Relaxed structures: TaTe2

In a sheet of TaTe2, every Ta atom was replaced by V or Nb. Each began in the structure of TaTe2, and the atoms and the in-plane lattice relaxed within its symmetry.

A sheet of TaTe2, relaxed in revPBE (VASP):
3
Lattice="3.733 0 0 -1.8665 3.2329 0 0 0 16.6296" pbc="T T F"
Te 0 2.155 6.493
Ta 0 0 8.315
Te 1.866 1.078 10.137

A sheet of TaTe2, relaxed in LDA (SIESTA):
3
Lattice="3.6281 0 0 -1.8141 3.142 0 0 0 16.6296" pbc="T T F"
Te 0 2.095 6.495
Ta 0 0 8.315
Te 1.814 1.047 10.135

A sheet of VTe2, spin-polarized, relaxed in PBE (GPAW):
3
Lattice="3.5924 0 0 -1.7962 3.1112 0 0 0 16.5201" pbc="T T F"
Te 0 2.074 6.524
V 0 0 8.26
Te 1.796 1.037 9.996

A sheet of VTe2, spin-polarized, relaxed in LDA (SIESTA):
3
Lattice="3.5089 0 0 -1.7545 3.0388 0 0 0 16.5201" pbc="T T F"
Te 0 2.026 6.525
V 0 0 8.26
Te 1.754 1.013 9.995

A sheet of NbTe2, relaxed in revPBE (VASP):
3
Lattice="3.702 0 0 -1.851 3.206 0 0 0 16.65" pbc="T T F"
Te 0 2.137 6.469
Nb 0 0 8.325
Te 1.851 1.069 10.181

A sheet of NbTe2, relaxed in LDA (SIESTA):
3
Lattice="3.6053 0 0 -1.8026 3.1222 0 0 0 16.65" pbc="T T F"
Te 0 2.081 6.476
Nb 0 0 8.325
Te 1.803 1.041 10.174

A sheet of VTe2, held on the lattice of TaTe2, spin-polarized, relaxed in PBE (GPAW):
3
Lattice="3.6916 0 0 -1.8458 3.197 0 0 0 16.6296" pbc="T T F"
Te 0 2.131 6.621
V 0 0 8.315
Te 1.846 1.066 10.009

A sheet of VTe2, held on the lattice of TaTe2, spin-polarized, relaxed in LDA (SIESTA):
3
Lattice="3.6282 0 0 -1.8141 3.1421 0 0 0 16.6296" pbc="T T F"
Te 0 2.095 6.627
V 0 0 8.315
Te 1.814 1.047 10.002
